Na2Co2SO6 (P-1)

The starting structure is that of Na2Cu2TeO6 (C2/m), with Cu replaced by Co, and Te replaced by S.

Method
VASP relaxed the atoms and the lattice in PBE+U, with PBE PAW potentials (O, Na_pv, S, Co), a 520 eV cutoff, Gaussian smearing of 0.05 eV, U = 3.32 eV on Co d and 5×4×3 k-points along the computed cell's own vectors. r2SCAN was run once at that geometry, with no U, from the same starting spins. The spins are collinear and spin–orbit coupling is left out, so no moment has an orbital part. An atom's moment is the part within a sphere round it, so the atoms' moments needn't add up to the cell's. In a test, such moments on V to Ni lay typically 0.2 to 0.4 μB from measured ordered moments. In a test, a search of spin orders like the one below ended with antiparallel spins for three in four known antiferromagnets, and with parallel ones for seven in eight ferromagnets.

Computing times, on virtual CPUs of a shared server
Method | k-points | Work | Runs | Total CPU time
PBE+U (VASP) | 5×4×3 | 1 cell of 22 atoms, relaxed | 33 | 29 h
r2SCAN (VASP) | 5×4×3 | 1 cell of 22 atoms, fixed geometry | 1 | 76 min
A total includes any relaxation, mostly from another method's geometry, and further runs for band edges, spin states, other properties or references, whose cells and meshes can differ.

The relaxed crystal lies within 0.1 Å of the higher symmetry C2/m. In a test of crystals so near a higher symmetry, about one in twenty had stopped over 1 meV per atom short of its minimum. The PBE+U formation energy is against the pure elements, each relaxed by the same method but with no U on Co. It includes the fitted corrections of Wang et al. (2021) that the Materials Project uses: −0.687 eV for each O and −1.638 eV for each Co. In a test on known compounds, such values lay typically 0.05 eV per atom from measured enthalpies, and over 0.18 in one case of ten. It doesn't show whether the crystal is stable against other compounds.

Structure
The crystal is triclinic (P-1). Its 22-atom cell in extended XYZ format, in Å:
22
Lattice="-2.5913 4.3328 -0.1446 -3.1504 0.0374 -5.5682 -4.6054 -4.3552 5.2351" pbc="T T T"
O -7.634 -0.015 3.346
O -3.495 1.241 -1.889
O -2.713 0.03 -3.824
O -3.497 -1.199 -1.883
O -6.853 -1.226 1.411
O -6.85 1.214 1.405
O -5.611 0.015 -1.983
O -8.668 1.249 -2.128
O -4.736 0 1.506
O -5.52 -1.229 3.446
O -1.679 -1.234 1.65
O -4.827 1.244 -3.924
Na -7.751 -2.809 -0.33
Na -5.178 -1.502 -0.242
Na -5.169 1.517 -0.236
Na -2.596 2.824 -0.148
S -4.162 0.022 -2.904
S -6.185 -0.007 2.426
Co -6.167 -2.927 2.436
Co -4.18 2.942 -2.914
Co -6.735 1.436 -3.038
Co -3.612 -1.421 2.56

Spin moments in μB, in the same order of atoms:
PBE+U: 0.08 0.08 0.08 0.00 0.08 0.00 −0.08 −0.08 −0.08 0.00 −0.08 0.00 0.00 0.00 0.00 0.00 0.00 0.00 2.67 2.67 −2.67 −2.67
r2SCAN: −0.11 −0.11 −0.11 0.01 −0.11 0.01 0.11 0.11 0.11 −0.01 0.11 −0.01 0.00 0.00 0.00 0.00 0.00 0.00 −2.61 −2.61 2.61 2.61

Results
Property | Method and value
Net spin moment of the 22-atom cell | PBE+U gives 0.00 μB, r2SCAN gives 0.01 μB
Formation energy | PBE+U gives −1.522 eV/atom
Volume | PBE+U gives 11.04 Å³ per atom

In PBE+U the state given has antiparallel spins that cancel, and a gap at the computed k-points. Its spins started with sizes of 4 μB on Co. The cell was doubled to hold this order. The crystal was first relaxed from a start with parallel spins, and two other patterns of signs were then tried at that geometry. The lower lay 302 meV per atom of Co below the first state, so it was relaxed in its turn and is the one given. The first had parallel spins, with a net moment of 12.00 μB for this cell. An order that wasn't tried may lie lower. The same was done from low starting moments on Co, which ended 88 meV per atom higher, with up to 1.0 μB on Co. The relaxation kept the symmetry of the atoms and their starting spins. Any distortions of under 0.02 Å were then averaged out. The crystal started in the space group C2/m and ended in P-1. That change may belong to this one state at 0 K, and need not be seen in a sample.